Relaxed structures from a DFT study of In2O3 (Ia-3) with Sb on 6.25% of the In sites (1.9×10²¹ cm⁻³); periodic array of neutral dopants, site beside 6 O, at the undoped r2SCAN lattice

They can include metastable forms, forms that only their symmetry keeps from distorting, and reference structures, such as a clean host or a free molecule. Many lattices were held, and may come from another functional.

A doped cell (In15SbO24), relaxed in r2SCAN on the undoped crystal's lattice:
{"group": "R-3", "cell": {"a": 14.364, "c": 8.796}, "sites": [["In", "9e", 0, 0.5, 0], ["In", "18f", 0.0104, 0.7697, 0.0235], ["In", "18f", 0.0726, 0.1783, 0.6427], ["O", "18f", 0.0008, 0.7283, 0.2647], ["O", "18f", 0.0093, 0.4826, 0.7557], ["O", "18f", 0.0639, 0.1635, 0.3906], ["O", "18f", 0.0738, 0.9158, 0.8821], ["Sb", "3a", 0, 0, 0]]}
